Ba2LaAu3O6 (P4/mmm)

This crystal was derived from Ba2LuAg3O6 (P4/mmm; itself made from LuBa2Cu3O6 by substitution) by replacing Lu by La, then replacing Ag by Au.

PBEsol: plane-wave DFT (VASP), gave the structure
MACE-MPA-0: machine-learned potential, relaxed for itself

Computing times, on virtual CPUs of a shared server
Method | k-points | One run
PBEsol (VASP) | 7×7×3 | 2.2 min on 2 CPUs
r2SCAN+rVV10 (VASP) | 7×7×3 | 6.5 min on 2 CPUs
MACE-MPA-0 | n/a | under 1 s on 1 CPU
One run is the wall time to compute the 12-atom cell from scratch, at fixed geometry with those k-points, plus any analysis of its bands, orbitals and charges, which differs between methods.

A machine-learned potential finds that this structure, once disturbed, distorts and gains at least 23 meV per atom. The density of states is a broadened average over interpolated bands, and can be 20% or more from the value at the Fermi level itself. The orbitals' densities at the program's own Fermi level add up to more than the PBEsol density of states. Two such values in three are over 10% too low, and some by half.

Tetragonal, P4/mmm (No. 123), with a = 4.130 Å, c = 12.371 Å
O 4i (0, 1/2, 0.3752), 2g (0, 0, 0.1616)
Au 1a (0, 0, 0), 2g (0, 0, 0.3743)
Ba 2h (1/2, 1/2, 0.1949)
La 1d (1/2, 1/2, 1/2)

Formation energy (eV/atom): PBEsol gives −1.615, MACE-MPA-0 gives −1.687
Volume per atom (Å³): PBEsol gives 17.59, MACE-MPA-0 gives 18.21
Density of states within 0.4 eV of E_F (states/eV per atom): PBEsol gives 0.12

It has no band gap in PBEsol, and the states at the Fermi level are mainly Au d and O p.

At 0 K, MACE-MPA-0 finds it unstable, with imaginary vibration at the zone centre (down to 91i cm⁻¹).